Relaxed structures: HfZr3Se8

Hydrostatic pressure was applied to HfZr3Se8. The atoms and the lattice relaxed at each pressure.

HfZr3Se8 (P-4m2), at 0.5 GPa, relaxed in LDA:
{"group": "P-4m2", "cell": {"a": 4.541, "c": 13.101}, "sites": [["Hf", "1d", 0, 0, 0.5], ["Se", "2g", 0, 0.5, 0.1464], ["Se", "2g", 0, 0.5, 0.3976], ["Se", "2g", 0, 0.5, 0.6458], ["Se", "2g", 0, 0.5, 0.8961], ["Zr", "1a", 0, 0, 0], ["Zr", "2f", 0.5, 0.5, 0.2501]]}

HfZr3Se8 (P-4m2), at 1 GPa, relaxed in LDA:
{"group": "P-4m2", "cell": {"a": 4.534, "c": 13.074}, "sites": [["Hf", "1d", 0, 0, 0.5], ["Se", "2g", 0, 0.5, 0.1461], ["Se", "2g", 0, 0.5, 0.3974], ["Se", "2g", 0, 0.5, 0.6456], ["Se", "2g", 0, 0.5, 0.8958], ["Zr", "1a", 0, 0, 0], ["Zr", "2f", 0.5, 0.5, 0.2501]]}

HfZr3Se8 (P-4m2), at 1.5 GPa, relaxed in LDA:
{"group": "P-4m2", "cell": {"a": 4.527, "c": 13.047}, "sites": [["Hf", "1d", 0, 0, 0.5], ["Se", "2g", 0, 0.5, 0.1459], ["Se", "2g", 0, 0.5, 0.3971], ["Se", "2g", 0, 0.5, 0.6454], ["Se", "2g", 0, 0.5, 0.8956], ["Zr", "1a", 0, 0, 0], ["Zr", "2f", 0.5, 0.5, 0.2501]]}

HfZr3Se8 (P-4m2), at 2 GPa, relaxed in LDA:
{"group": "P-4m2", "cell": {"a": 4.52, "c": 13.021}, "sites": [["Hf", "1d", 0, 0, 0.5], ["Se", "2g", 0, 0.5, 0.1457], ["Se", "2g", 0, 0.5, 0.3969], ["Se", "2g", 0, 0.5, 0.6452], ["Se", "2g", 0, 0.5, 0.8954], ["Zr", "1a", 0, 0, 0], ["Zr", "2f", 0.5, 0.5, 0.2501]]}
